Relaxed structures: Ti2PtPdGa2

In Ti2PtPdGa2, one Ga atom in 12 (next to 3 Pd, 2 Pt and 6 Ti) was replaced by Al, Ge or Pb. All runs used one cell of 36 atoms, in which the atoms and the lattice relaxed.

Ti2PtPdGa2 (P-6m2), relaxed in r2SCAN (doubtful: the k-mesh, or the interpolation on it, may be too coarse):
{"group": "P-6m2", "cell": {"a": 4.397, "c": 5.421}, "sites": [["Ga", "1d", "1/3", "2/3", 0.5], ["Ga", "1e", "2/3", "1/3", 0], ["Pd", "1c", "1/3", "2/3", 0], ["Pt", "1f", "2/3", "1/3", 0.5], ["Ti", "2g", 0, 0, 0.2513]]}

Ti2PtPdGa2 (P-6m2), relaxed in PBEsol (doubtful: the k-mesh, or the interpolation on it, may be too coarse):
{"group": "P-6m2", "cell": {"a": 4.382, "c": 5.351}, "sites": [["Ga", "1d", "1/3", "2/3", 0.5], ["Ga", "1e", "2/3", "1/3", 0], ["Pd", "1c", "1/3", "2/3", 0], ["Pt", "1f", "2/3", "1/3", 0.5], ["Ti", "2g", 0, 0, 0.2513]]}

Ti2PtPdGa2 (P-6m2), relaxed in HSE06 (doubtful: the k-mesh, or the interpolation on it, may be too coarse):
{"group": "P-6m2", "cell": {"a": 4.415, "c": 5.358}, "sites": [["Ga", "1d", "1/3", "2/3", 0.5], ["Ga", "1e", "2/3", "1/3", 0], ["Pd", "1c", "1/3", "2/3", 0], ["Pt", "1f", "2/3", "1/3", 0.5], ["Ti", "2g", 0, 0, 0.2515]]}

Al substituting for Ga (next to 3 Pd, 2 Pt and 6 Ti) in Ti2PtPdGa2 (P-6m2), 1 in 12, relaxed in r2SCAN (doubtful: the k-mesh, or the interpolation on it, may be too coarse):
{"group": "P-62m", "cell": {"a": 7.622, "c": 10.829}, "sites": [["Al", "1a", 0, 0, 0], ["Ga", "1b", 0, 0, 0.5], ["Ga", "2c", "1/3", "2/3", 0], ["Ga", "2d", "1/3", "2/3", 0.5], ["Ga", "6i", 0, 0.6677, 0.2493], ["Pd", "3f", 0, 0.6686, 0], ["Pd", "3g", 0, 0.6672, 0.5], ["Pt", "2e", 0, 0, 0.2469], ["Pt", "4h", "1/3", "2/3", 0.2513], ["Ti", "6i", 0, 0.3335, 0.3756], ["Ti", "6i", 0, 0.3363, 0.1272]]}

Al substituting for Ga (next to 3 Pd, 2 Pt and 6 Ti) in Ti2PtPdGa2 (P-6m2), 1 in 12, relaxed in PBEsol (doubtful: the k-mesh, or the interpolation on it, may be too coarse):
{"group": "P-62m", "cell": {"a": 7.595, "c": 10.694}, "sites": [["Al", "1a", 0, 0, 0], ["Ga", "1b", 0, 0, 0.5], ["Ga", "2c", "1/3", "2/3", 0], ["Ga", "2d", "1/3", "2/3", 0.5], ["Ga", "6i", 0, 0.6677, 0.2495], ["Pd", "3f", 0, 0.6685, 0], ["Pd", "3g", 0, 0.6672, 0.5], ["Pt", "2e", 0, 0, 0.2476], ["Pt", "4h", "1/3", "2/3", 0.2508], ["Ti", "6i", 0, 0.3337, 0.3753], ["Ti", "6i", 0, 0.3362, 0.127]]}

Al substituting for Ga (next to 3 Pd, 2 Pt and 6 Ti) in Ti2PtPdGa2 (P-6m2), 1 in 12, relaxed in HSE06 (doubtful: the k-mesh, or the interpolation on it, may be too coarse):
{"group": "P-62m", "cell": {"a": 7.652, "c": 10.707}, "sites": [["Al", "1a", 0, 0, 0], ["Ga", "1b", 0, 0, 0.5], ["Ga", "2c", "1/3", "2/3", 0], ["Ga", "2d", "1/3", "2/3", 0.5], ["Ga", "6i", 0, 0.6676, 0.2493], ["Pd", "3f", 0, 0.6688, 0], ["Pd", "3g", 0, 0.6672, 0.5], ["Pt", "2e", 0, 0, 0.2476], ["Pt", "4h", "1/3", "2/3", 0.2507], ["Ti", "6i", 0, 0.3337, 0.3752], ["Ti", "6i", 0, 0.3357, 0.1268]]}

Ge substituting for Ga (next to 3 Pd, 2 Pt and 6 Ti) in Ti2PtPdGa2 (P-6m2), 1 in 12, relaxed in r2SCAN:
{"group": "P-62m", "cell": {"a": 7.589, "c": 10.952}, "sites": [["Ga", "1b", 0, 0, 0.5], ["Ga", "2c", "1/3", "2/3", 0], ["Ga", "2d", "1/3", "2/3", 0.5], ["Ga", "6i", 0, 0.666, 0.252], ["Ge", "1a", 0, 0, 0], ["Pd", "3f", 0, 0.6662, 0], ["Pd", "3g", 0, 0.666, 0.5], ["Pt", "2e", 0, 0, 0.2486], ["Pt", "4h", "1/3", "2/3", 0.2485], ["Ti", "6i", 0, 0.3324, 0.1264], ["Ti", "6i", 0, 0.3324, 0.3747]]}

Ge substituting for Ga (next to 3 Pd, 2 Pt and 6 Ti) in Ti2PtPdGa2 (P-6m2), 1 in 12, relaxed in PBEsol:
{"group": "P-62m", "cell": {"a": 7.564, "c": 10.804}, "sites": [["Ga", "1b", 0, 0, 0.5], ["Ga", "2c", "1/3", "2/3", 0], ["Ga", "2d", "1/3", "2/3", 0.5], ["Ga", "6i", 0, 0.6661, 0.2513], ["Ge", "1a", 0, 0, 0], ["Pd", "3f", 0, 0.6663, 0], ["Pd", "3g", 0, 0.6661, 0.5], ["Pt", "2e", 0, 0, 0.2497], ["Pt", "4h", "1/3", "2/3", 0.2491], ["Ti", "6i", 0, 0.3322, 0.1268], ["Ti", "6i", 0, 0.3326, 0.3751]]}

Ge substituting for Ga (next to 3 Pd, 2 Pt and 6 Ti) in Ti2PtPdGa2 (P-6m2), 1 in 12, relaxed in HSE06:
{"group": "P-62m", "cell": {"a": 7.617, "c": 10.832}, "sites": [["Ga", "1b", 0, 0, 0.5], ["Ga", "2c", "1/3", "2/3", 0], ["Ga", "2d", "1/3", "2/3", 0.5], ["Ga", "6i", 0, 0.666, 0.2515], ["Ge", "1a", 0, 0, 0], ["Pd", "3f", 0, 0.6666, 0], ["Pd", "3g", 0, 0.6656, 0.5], ["Pt", "2e", 0, 0, 0.2484], ["Pt", "4h", "1/3", "2/3", 0.2491], ["Ti", "6i", 0, 0.3319, 0.3748], ["Ti", "6i", 0, 0.3321, 0.1267]]}

Pb substituting for Ga (next to 3 Pd, 2 Pt and 6 Ti) in Ti2PtPdGa2 (P-6m2), 1 in 12, relaxed in r2SCAN:
{"group": "P-62m", "cell": {"a": 7.629, "c": 11.034}, "sites": [["Ga", "1b", 0, 0, 0.5], ["Ga", "2c", "1/3", "2/3", 0], ["Ga", "2d", "1/3", "2/3", 0.5], ["Ga", "6i", 0, 0.6682, 0.2489], ["Pb", "1a", 0, 0, 0], ["Pd", "3f", 0, 0.6528, 0], ["Pd", "3g", 0, 0.6663, 0.5], ["Pt", "2e", 0, 0, 0.2639], ["Pt", "4h", "1/3", "2/3", 0.2543], ["Ti", "6i", 0, 0.3352, 0.3783], ["Ti", "6i", 0, 0.339, 0.1323]]}

Pb substituting for Ga (next to 3 Pd, 2 Pt and 6 Ti) in Ti2PtPdGa2 (P-6m2), 1 in 12, relaxed in PBEsol:
{"group": "P-62m", "cell": {"a": 7.602, "c": 10.895}, "sites": [["Ga", "1b", 0, 0, 0.5], ["Ga", "2c", "1/3", "2/3", 0], ["Ga", "2d", "1/3", "2/3", 0.5], ["Ga", "6i", 0, 0.6682, 0.2487], ["Pb", "1a", 0, 0, 0], ["Pd", "3f", 0, 0.6531, 0], ["Pd", "3g", 0, 0.6664, 0.5], ["Pt", "2e", 0, 0, 0.2644], ["Pt", "4h", "1/3", "2/3", 0.2541], ["Ti", "6i", 0, 0.3354, 0.3785], ["Ti", "6i", 0, 0.3385, 0.1325]]}

Pb substituting for Ga (next to 3 Pd, 2 Pt and 6 Ti) in Ti2PtPdGa2 (P-6m2), 1 in 12, relaxed in HSE06:
{"group": "P-62m", "cell": {"a": 7.657, "c": 10.907}, "sites": [["Ga", "1b", 0, 0, 0.5], ["Ga", "2c", "1/3", "2/3", 0], ["Ga", "2d", "1/3", "2/3", 0.5], ["Ga", "6i", 0, 0.668, 0.2502], ["Pb", "1a", 0, 0, 0], ["Pd", "3f", 0, 0.6538, 0], ["Pd", "3g", 0, 0.6657, 0.5], ["Pt", "2e", 0, 0, 0.2626], ["Pt", "4h", "1/3", "2/3", 0.252], ["Ti", "6i", 0, 0.3347, 0.3775], ["Ti", "6i", 0, 0.3381, 0.1314]]}
